Relaxed structures: Ga5AlP3As3

A uniaxial stress strained Ga5AlP3As3 along [001]. Positive strain is tensile. Indices refer to the conventional cell of the ordered crystal (Pmm2). On the tetragonal axes of the simpler crystal in which Al and Ga aren't told apart, [001] is of the type <001>. The atoms and the rest of the lattice relaxed, so that the only stress is the imposed one.

Ga5AlP3As3 (Pmm2), -2% uniaxial strain along [001], relaxed in PBEsol (VASP):
{"group": "Pmm2", "cell": {"a": 3.953, "b": 3.954, "c": 16.301}, "sites": [["Al", "1a", 0, 0, 0.3301], ["As", "1b", 0, 0.5, 0.417], ["As", "1c", 0.5, 0, 0.2433], ["As", "1c", 0.5, 0, 0.5901], ["Ga", "1a", 0, 0, 0.6765], ["Ga", "1a", 0, 0, 0.9965], ["Ga", "1d", 0.5, 0.5, 0.1565], ["Ga", "1d", 0.5, 0.5, 0.5038], ["Ga", "1d", 0.5, 0.5, 0.8366], ["P", "1b", 0, 0.5, 0.0765], ["P", "1b", 0, 0.5, 0.7565], ["P", "1c", 0.5, 0, 0.9165]]}

Ga5AlP3As3 (Pmm2), -1% uniaxial strain along [001], relaxed in PBEsol (VASP):
{"group": "Pmm2", "cell": {"a": 3.94, "b": 3.941, "c": 16.467}, "sites": [["Al", "1a", 0, 0, 0.3301], ["As", "1b", 0, 0.5, 0.4171], ["As", "1c", 0.5, 0, 0.2433], ["As", "1c", 0.5, 0, 0.5901], ["Ga", "1a", 0, 0, 0.6765], ["Ga", "1a", 0, 0, 0.9965], ["Ga", "1d", 0.5, 0.5, 0.1565], ["Ga", "1d", 0.5, 0.5, 0.5038], ["Ga", "1d", 0.5, 0.5, 0.8366], ["P", "1b", 0, 0.5, 0.0765], ["P", "1b", 0, 0.5, 0.7565], ["P", "1c", 0.5, 0, 0.9165]]}

Ga5AlP3As3 (Pmm2), +1% uniaxial strain along [001], relaxed in PBEsol (VASP):
{"group": "Pmm2", "cell": {"a": 3.916, "b": 3.916, "c": 16.8}, "sites": [["Al", "1a", 0, 0, 0.3302], ["As", "1b", 0, 0.5, 0.4172], ["As", "1c", 0.5, 0, 0.2433], ["As", "1c", 0.5, 0, 0.59], ["Ga", "1a", 0, 0, 0.6763], ["Ga", "1a", 0, 0, 0.9965], ["Ga", "1d", 0.5, 0.5, 0.1567], ["Ga", "1d", 0.5, 0.5, 0.5038], ["Ga", "1d", 0.5, 0.5, 0.8365], ["P", "1b", 0, 0.5, 0.0767], ["P", "1b", 0, 0.5, 0.7563], ["P", "1c", 0.5, 0, 0.9165]]}

Ga5AlP3As3 (Pmm2), +2% uniaxial strain along [001], relaxed in PBEsol (VASP):
{"group": "Pmm2", "cell": {"a": 3.904, "b": 3.904, "c": 16.966}, "sites": [["Al", "1a", 0, 0, 0.3302], ["As", "1b", 0, 0.5, 0.4172], ["As", "1c", 0.5, 0, 0.2434], ["As", "1c", 0.5, 0, 0.5899], ["Ga", "1a", 0, 0, 0.6762], ["Ga", "1a", 0, 0, 0.9966], ["Ga", "1d", 0.5, 0.5, 0.1568], ["Ga", "1d", 0.5, 0.5, 0.5037], ["Ga", "1d", 0.5, 0.5, 0.8365], ["P", "1b", 0, 0.5, 0.0768], ["P", "1b", 0, 0.5, 0.7563], ["P", "1c", 0.5, 0, 0.9165]]}

Ga5AlP3As3 (Pmm2), +2% uniaxial strain along [001], other dimensions held, relaxed in PBEsol (VASP):
{"group": "Pmm2", "cell": {"a": 3.927, "b": 3.928, "c": 16.966}, "sites": [["Al", "1a", 0, 0, 0.3302], ["As", "1b", 0, 0.5, 0.4171], ["As", "1c", 0.5, 0, 0.2434], ["As", "1c", 0.5, 0, 0.5899], ["Ga", "1a", 0, 0, 0.6762], ["Ga", "1a", 0, 0, 0.9966], ["Ga", "1d", 0.5, 0.5, 0.1568], ["Ga", "1d", 0.5, 0.5, 0.5037], ["Ga", "1d", 0.5, 0.5, 0.8365], ["P", "1b", 0, 0.5, 0.0767], ["P", "1b", 0, 0.5, 0.7563], ["P", "1c", 0.5, 0, 0.9165]]}
